Crystal record: Zr3TiNb2Sb2 (I4mm)

This crystal was modelled from Ti2NbSb (P4/mmm) by replacing 75% of the Ti by Zr in an ordered pattern.

How was it computed?
The geometry is from r2SCAN (500 eV cutoff) under symmetry constraints. Values from PBEsol and the machine-learned potential PET-OMat-S follow a separate relaxation.

Computing times, on virtual CPUs of a shared AMD EPYC server
Method | k-points | One run
r2SCAN | 8×8×8 | 95 s on 1 CPU
PBEsol | 8×8×8 | 79 s on 1 CPU
r2SCAN+SOC | 8×8×8 | 2.8 min on 2 CPUs
PET-OMat-S | n/a | under 1 s on 1 CPU
One run is the wall time to compute the 8-atom cell from scratch, at fixed geometry with those k-points, plus any analysis of its bands, orbitals and charges, which differs between methods.

The density of states is a broadened average over interpolated bands, and can be 20% or more from the value at the Fermi level itself.

Where are the atoms?
data_Zr3TiNb2Sb2
_symmetry_space_group_name_H-M 'I4mm'
_symmetry_Int_Tables_number 107
_cell_length_a 5.13
_cell_length_b 5.13
_cell_length_c 12.414
_cell_angle_alpha 90
_cell_angle_beta 90
_cell_angle_gamma 90
loop_
_atom_site_label
_atom_site_fract_x
_atom_site_fract_y
_atom_site_fract_z
Zr1 0 0 0.1247
Zr2 0 0 0.6214
Ti1 0 0 0.3782
Zr3 0 0 0.8753
Nb1 0 0.5 0.4977
Sb1 0 0.5 0.2525

What is known of its stability?
At 0 K, PBEsol finds no imaginary vibration at the zone centre. Its r2SCAN energy of mixing from Ti2NbSb and Zr2NbSb in the P4/mmm structure is +24 meV/atom.

What does the calculation predict?
Property | r2SCAN | PBEsol | PET-OMat-S
Formation energy (eV/atom) | −0.421 | −0.407 | −0.351
Volume per atom (Å³) | 20.42 | 19.75 | 20.57
Bulk modulus (GPa) | 126 | 131 | 117
Density of states within 0.4 eV of E_F (states/eV per atom) | 0.67 | 0.71 | n/a
Shear modulus (GPa) | 62 | 63 | 46
Debye temperature from elasticity (K) | 347 | 348 | 300

It has no band gap in r2SCAN, and the states at the Fermi level are mainly Zr d and Nb d.